Relaxed structures: Sc2CaSnO6

In Sc2CaSnO6, every Ca atom was replaced by Ge or Sr. Each began in the structure of Sc2CaSnO6, and the atoms and the lattice relaxed within its symmetry.

Sc2GeSnO6 (R3), relaxed in r2SCAN:
{"group": "R3", "cell": {"a": 5.41, "c": 14.774}, "sites": [["Ge", "3a", 0, 0, 0.4905], ["O", "9b", 0.0081, 0.3358, 0.291], ["O", "9b", 0.0584, 0.6967, 0.7801], ["Sc", "3a", 0, 0, 0.2233], ["Sc", "3a", 0, 0, 0.7103], ["Sn", "3a", 0, 0, 0.0164]]}

Sc2GeSnO6 (R3), relaxed in PBEsol:
{"group": "R3", "cell": {"a": 5.416, "c": 14.539}, "sites": [["Ge", "3a", 0, 0, 0.495], ["O", "9b", 0.0147, 0.3438, 0.2882], ["O", "9b", 0.0641, 0.7024, 0.7812], ["Sc", "3a", 0, 0, 0.2223], ["Sc", "3a", 0, 0, 0.7137], ["Sn", "3a", 0, 0, 0.0145]]}

Sc2SrSnO6 (R3), relaxed in r2SCAN:
{"group": "R3", "cell": {"a": 5.526, "c": 14.636}, "sites": [["O", "9b", 0.0116, 0.3379, 0.2902], ["O", "9b", 0.103, 0.744, 0.7822], ["Sc", "3a", 0, 0, 0.2219], ["Sc", "3a", 0, 0, 0.7144], ["Sn", "3a", 0, 0, 0.0153], ["Sr", "3a", 0, 0, 0.4852]]}

Sc2SrSnO6 (R3), relaxed in PBEsol:
{"group": "R3", "cell": {"a": 5.51, "c": 14.568}, "sites": [["O", "9b", 0.006, 0.348, 0.0436], ["O", "9b", 0.0248, 0.5891, 0.5506], ["Sc", "3a", 0, 0, 0.2855], ["Sc", "3a", 0, 0, 0.7782], ["Sn", "3a", 0, 0, 0.9852], ["Sr", "3a", 0, 0, 0.5148]]}

Sc2SrSnO6 (R3), held on the lattice of Sc2CaSnO6, relaxed in r2SCAN:
{"group": "R3", "cell": {"a": 5.447, "c": 14.518}, "sites": [["O", "9b", 0.0133, 0.3397, 0.2898], ["O", "9b", 0.104, 0.7464, 0.783], ["Sc", "3a", 0, 0, 0.2219], ["Sc", "3a", 0, 0, 0.7135], ["Sn", "3a", 0, 0, 0.0152], ["Sr", "3a", 0, 0, 0.4848]]}

Sc2SrSnO6 (R3), held on the lattice of Sc2CaSnO6, relaxed in PBEsol:
{"group": "R3", "cell": {"a": 5.434, "c": 14.453}, "sites": [["O", "9b", 0.0078, 0.3496, 0.0439], ["O", "9b", 0.0235, 0.5867, 0.5497], ["Sc", "3a", 0, 0, 0.2863], ["Sc", "3a", 0, 0, 0.7782], ["Sn", "3a", 0, 0, 0.9854], ["Sr", "3a", 0, 0, 0.5153]]}
